Relaxed structures: In2Ge2O7

In In2Ge2O7, one In atom in 6 was replaced by Rh, Re or Ir. All runs used one cell of 33 atoms, in which the atoms and the lattice relaxed.

Rh substituting for In in In2Ge2O7 (C2/m), 1 in 6, relaxed in r2SCAN:
{"group": "C2", "cell": {"a": 12.955, "b": 8.769, "c": 7.387, "beta": 91.75}, "sites": [["Ge", "4c", 0.0652, 0.3266, 0.2878], ["Ge", "4c", 0.1074, 0.8395, 0.3755], ["Ge", "4c", 0.2202, 0.8334, 0.9577], ["In", "2a", 0, 0.6316, 0], ["In", "4c", 0.1628, 0.5209, 0.6634], ["In", "4c", 0.1641, 0.1334, 0.6723], ["O", "2b", 0, 0.881, 0.5], ["O", "4c", 0.0032, 0.1602, 0.2156], ["O", "4c", 0.0077, 0.4909, 0.7688], ["O", "4c", 0.0524, 0.8299, 0.1547], ["O", "4c", 0.1046, 0.3219, 0.5181], ["O", "4c", 0.147, 0.0005, 0.9102], ["O", "4c", 0.1576, 0.6635, 0.8972], ["O", "4c", 0.1697, 0.6701, 0.4368], ["O", "4c", 0.1818, 0.0008, 0.4337], ["O", "4c", 0.1832, 0.3704, 0.1933], ["O", "4c", 0.225, 0.3275, 0.8237], ["Rh", "2a", 0, 0.0084, 0]]}

Rh substituting for In in In2Ge2O7 (C2/m), 1 in 6, relaxed in PBEsol:
{"group": "C2", "cell": {"a": 12.916, "b": 8.792, "c": 7.386, "beta": 91.12}, "sites": [["Ge", "4c", 0.0645, 0.3252, 0.2893], ["Ge", "4c", 0.1085, 0.8399, 0.3736], ["Ge", "4c", 0.2187, 0.8333, 0.9586], ["In", "2a", 0, 0.6314, 0], ["In", "4c", 0.1622, 0.5209, 0.663], ["In", "4c", 0.1648, 0.1328, 0.673], ["O", "2b", 0, 0.8829, 0.5], ["O", "4c", 0.0035, 0.1579, 0.214], ["O", "4c", 0.0069, 0.492, 0.768], ["O", "4c", 0.0531, 0.8317, 0.1514], ["O", "4c", 0.1026, 0.3209, 0.5218], ["O", "4c", 0.1465, 0.0027, 0.9123], ["O", "4c", 0.1573, 0.6613, 0.8984], ["O", "4c", 0.1698, 0.6688, 0.4352], ["O", "4c", 0.182, 0.0027, 0.4326], ["O", "4c", 0.1855, 0.3705, 0.1986], ["O", "4c", 0.2262, 0.3279, 0.822], ["Rh", "2a", 0, 0.0089, 0]]}

Rh substituting for In in In2Ge2O7 (C2/m), 1 in 6, relaxed in r2SCAN+D3(BJ)-ATM:
{"group": "C2", "cell": {"a": 12.925, "b": 8.743, "c": 7.382, "beta": 91.73}, "sites": [["Ge", "4c", 0.0653, 0.3264, 0.2885], ["Ge", "4c", 0.1073, 0.8398, 0.3752], ["Ge", "4c", 0.2203, 0.8333, 0.9579], ["In", "2a", 0, 0.6312, 0], ["In", "4c", 0.1626, 0.5212, 0.6636], ["In", "4c", 0.1642, 0.1327, 0.6724], ["O", "2b", 0, 0.8827, 0.5], ["O", "4c", 0.0032, 0.1599, 0.2157], ["O", "4c", 0.0074, 0.4914, 0.7683], ["O", "4c", 0.052, 0.8298, 0.1548], ["O", "4c", 0.1044, 0.3217, 0.5188], ["O", "4c", 0.1472, 0.0008, 0.911], ["O", "4c", 0.1578, 0.6627, 0.8981], ["O", "4c", 0.1694, 0.67, 0.4367], ["O", "4c", 0.1819, 0.0014, 0.4329], ["O", "4c", 0.1838, 0.3703, 0.195], ["O", "4c", 0.2247, 0.3274, 0.8238], ["Rh", "2a", 0, 0.0085, 0]]}

Re substituting for In in In2Ge2O7 (C2/m), 1 in 6, spin-polarized, relaxed in r2SCAN:
{"group": "C2", "cell": {"a": 13.227, "b": 8.723, "c": 7.444, "beta": 93.58}, "sites": [["Ge", "4c", 0.0779, 0.3282, 0.2888], ["Ge", "4c", 0.103, 0.8462, 0.3814], ["Ge", "4c", 0.2175, 0.8357, 0.9474], ["In", "2a", 0, 0.6288, 0], ["In", "4c", 0.1565, 0.5111, 0.6711], ["In", "4c", 0.1919, 0.1256, 0.6665], ["O", "2b", 0, 0.9037, 0.5], ["O", "4c", 0.0032, 0.4837, 0.7703], ["O", "4c", 0.0309, 0.1593, 0.1961], ["O", "4c", 0.0542, 0.8337, 0.1547], ["O", "4c", 0.108, 0.3087, 0.5214], ["O", "4c", 0.1395, 0.0008, 0.8982], ["O", "4c", 0.1537, 0.6637, 0.8954], ["O", "4c", 0.1587, 0.6704, 0.4453], ["O", "4c", 0.1899, 0.9954, 0.4258], ["O", "4c", 0.1966, 0.3905, 0.2131], ["O", "4c", 0.2206, 0.3234, 0.8391], ["Re", "2a", 0, 0.0151, 0]]}

Re substituting for In in In2Ge2O7 (C2/m), 1 in 6, spin-polarized, relaxed in PBEsol:
{"group": "C2", "cell": {"a": 13.234, "b": 8.724, "c": 7.448, "beta": 93.35}, "sites": [["Ge", "4c", 0.0788, 0.3275, 0.2894], ["Ge", "4c", 0.1031, 0.8471, 0.3807], ["Ge", "4c", 0.216, 0.8357, 0.9484], ["In", "2a", 0, 0.6283, 0], ["In", "4c", 0.1558, 0.5102, 0.6711], ["In", "4c", 0.1935, 0.1244, 0.6669], ["O", "2b", 0, 0.9079, 0.5], ["O", "4c", 0.0027, 0.4839, 0.7699], ["O", "4c", 0.0323, 0.1571, 0.1951], ["O", "4c", 0.0554, 0.8354, 0.1514], ["O", "4c", 0.1073, 0.3071, 0.5236], ["O", "4c", 0.138, 0.0023, 0.8979], ["O", "4c", 0.1532, 0.6616, 0.8962], ["O", "4c", 0.1577, 0.6693, 0.4448], ["O", "4c", 0.1905, 0.9973, 0.4242], ["O", "4c", 0.1988, 0.3921, 0.2156], ["O", "4c", 0.2207, 0.323, 0.8384], ["Re", "2a", 0, 0.0158, 0]]}

Re substituting for In in In2Ge2O7 (C2/m), 1 in 6, spin-polarized, relaxed in r2SCAN+D3(BJ)-ATM:
{"group": "C2", "cell": {"a": 13.188, "b": 8.699, "c": 7.439, "beta": 93.53}, "sites": [["Ge", "4c", 0.0776, 0.328, 0.2898], ["Ge", "4c", 0.1029, 0.8464, 0.3811], ["Ge", "4c", 0.218, 0.8354, 0.9478], ["In", "2a", 0, 0.6284, 0], ["In", "4c", 0.1565, 0.5116, 0.671], ["In", "4c", 0.1915, 0.1251, 0.6667], ["O", "2b", 0, 0.9051, 0.5], ["O", "4c", 0.0029, 0.4845, 0.7695], ["O", "4c", 0.0298, 0.1593, 0.1968], ["O", "4c", 0.0539, 0.8334, 0.1548], ["O", "4c", 0.1076, 0.3086, 0.5222], ["O", "4c", 0.1399, 0.0009, 0.8992], ["O", "4c", 0.1541, 0.6629, 0.8965], ["O", "4c", 0.1587, 0.6705, 0.4453], ["O", "4c", 0.1898, 0.9963, 0.4248], ["O", "4c", 0.1968, 0.3896, 0.2144], ["O", "4c", 0.22, 0.3233, 0.839], ["Re", "2a", 0, 0.0151, 0]]}

Ir substituting for In in In2Ge2O7 (C2/m), 1 in 6, relaxed in r2SCAN:
{"group": "C2", "cell": {"a": 12.957, "b": 8.784, "c": 7.398, "beta": 92.04}, "sites": [["Ge", "4c", 0.0645, 0.327, 0.2882], ["Ge", "4c", 0.1067, 0.8399, 0.3764], ["Ge", "4c", 0.2213, 0.8327, 0.9564], ["In", "2a", 0, 0.6307, 0], ["In", "4c", 0.1631, 0.5208, 0.6643], ["In", "4c", 0.1648, 0.1335, 0.6711], ["Ir", "2a", 0, 0.0085, 0], ["O", "2b", 0, 0.8856, 0.5], ["O", "4c", 0.0023, 0.161, 0.2158], ["O", "4c", 0.0083, 0.4911, 0.7686], ["O", "4c", 0.0497, 0.8284, 0.157], ["O", "4c", 0.1047, 0.3223, 0.518], ["O", "4c", 0.1473, 0.9987, 0.9077], ["O", "4c", 0.1583, 0.6628, 0.8982], ["O", "4c", 0.1691, 0.6708, 0.4386], ["O", "4c", 0.1819, 0.3705, 0.1923], ["O", "4c", 0.182, 0.0009, 0.4325], ["O", "4c", 0.2256, 0.3272, 0.8236]]}

Ir substituting for In in In2Ge2O7 (C2/m), 1 in 6, relaxed in PBEsol:
{"group": "C2", "cell": {"a": 12.926, "b": 8.803, "c": 7.401, "beta": 91.47}, "sites": [["Ge", "4c", 0.0641, 0.3254, 0.2899], ["Ge", "4c", 0.1076, 0.8405, 0.3748], ["Ge", "4c", 0.2202, 0.8325, 0.9567], ["In", "2a", 0, 0.6303, 0], ["In", "4c", 0.1622, 0.5208, 0.664], ["In", "4c", 0.166, 0.1325, 0.6718], ["Ir", "2a", 0, 0.0089, 0], ["O", "2b", 0, 0.8889, 0.5], ["O", "4c", 0.0031, 0.1583, 0.2136], ["O", "4c", 0.0073, 0.492, 0.7678], ["O", "4c", 0.05, 0.8304, 0.1541], ["O", "4c", 0.1026, 0.3208, 0.5221], ["O", "4c", 0.1467, 0.0011, 0.9109], ["O", "4c", 0.158, 0.6607, 0.8995], ["O", "4c", 0.1689, 0.6697, 0.4369], ["O", "4c", 0.1825, 0.0028, 0.4311], ["O", "4c", 0.1847, 0.3711, 0.1993], ["O", "4c", 0.2264, 0.3274, 0.8227]]}

Ir substituting for In in In2Ge2O7 (C2/m), 1 in 6, relaxed in r2SCAN+D3(BJ)-ATM:
{"group": "C2", "cell": {"a": 12.928, "b": 8.758, "c": 7.394, "beta": 92.02}, "sites": [["Ge", "4c", 0.0646, 0.3268, 0.289], ["Ge", "4c", 0.1066, 0.8402, 0.3761], ["Ge", "4c", 0.2215, 0.8325, 0.9566], ["In", "2a", 0, 0.6303, 0], ["In", "4c", 0.1629, 0.5211, 0.6645], ["In", "4c", 0.165, 0.1328, 0.6712], ["Ir", "2a", 0, 0.0087, 0], ["O", "2b", 0, 0.8869, 0.5], ["O", "4c", 0.0023, 0.1607, 0.216], ["O", "4c", 0.0079, 0.4915, 0.768], ["O", "4c", 0.0493, 0.8282, 0.1572], ["O", "4c", 0.1045, 0.3221, 0.5187], ["O", "4c", 0.1475, 0.999, 0.9084], ["O", "4c", 0.1585, 0.6621, 0.8991], ["O", "4c", 0.169, 0.6708, 0.4384], ["O", "4c", 0.182, 0.0015, 0.4316], ["O", "4c", 0.1825, 0.3703, 0.1941], ["O", "4c", 0.2252, 0.3271, 0.8238]]}
